Hexagonal PtRe2Se2Te4 from first principles

This crystal was modelled from WMo2Se2Te4 (P-6m2) by replacing W by Pt, then replacing Mo by Re.

How was it computed?
The geometry is from r2SCAN+rVV10 (VASP, 450 eV cutoff) under symmetry constraints. Single-point runs followed with the hybrid HSE06 (VASP). Values from rev-vdW-DF2 (VASP) follow a separate relaxation.

Computing times, on virtual CPUs of a shared Intel Xeon server
Method | k-points | One run
r2SCAN+rVV10 (VASP) | 11×11×2 | 6.9 min on 6 CPUs
rev-vdW-DF2 (VASP) | 11×11×2 | 5.3 min on 4 CPUs
mBEEF (VASP) | 11×11×2 | 12 min on 2 CPUs
r2SCAN (VASP) | 11×11×2 | 60 min on 2 CPUs
HSE06 (VASP) | 10×10×2 | 43 min on 16 CPUs
One run is the wall time to compute the 9-atom cell from scratch, at fixed geometry with those k-points, plus any analysis of its bands, orbitals and charges, which differs between methods. HSE06 (VASP) takes its exact exchange from every second k-point along each axis.

A machine-learned potential finds that this structure, once disturbed, distorts and gains at least 61 meV per atom. r2SCAN+rVV10 tends to overstate a metal's moments. HSE06 tends to make a metal's bands too wide and its moments too large, so a GGA is often nearer to measurement. The density of states is a broadened average over interpolated bands, and can be 20% or more from the value at the Fermi level itself. The spins were started parallel, and another order may lie lower.

Where are the atoms?
The crystal is hexagonal, P-6m2 (No. 187), with a = 3.624 Å, c = 20.154 Å. Its sites are Se 2g (0, 0, 0.0732); Re 2g (0, 0, 0.3117); Te 2i (2/3, 1/3, 0.2266), 2i (2/3, 1/3, 0.3954); Pt 1e (2/3, 1/3, 0).

What does the calculation predict?
Property | Method and value
Formation energy (eV/atom) | r2SCAN+rVV10 gives 0.128, rev-vdW-DF2 gives 0.167
Spin moment per atom (μB) | r2SCAN+rVV10 gives 0.20, HSE06 gives 0.25, rev-vdW-DF2 gives 0.07
Volume per atom (Å³) | r2SCAN+rVV10 gives 25.47, rev-vdW-DF2 gives 25.12
Density of states at E_F (states/eV per atom) | r2SCAN+rVV10 gives 0.59, HSE06 gives 0.33, rev-vdW-DF2 gives 0.88

It has no band gap in r2SCAN+rVV10, and the states at the Fermi level are mainly Re d and Se p. It has none in HSE06 either.

What is known of its stability?
In r2SCAN+rVV10 it is unstable against its elements.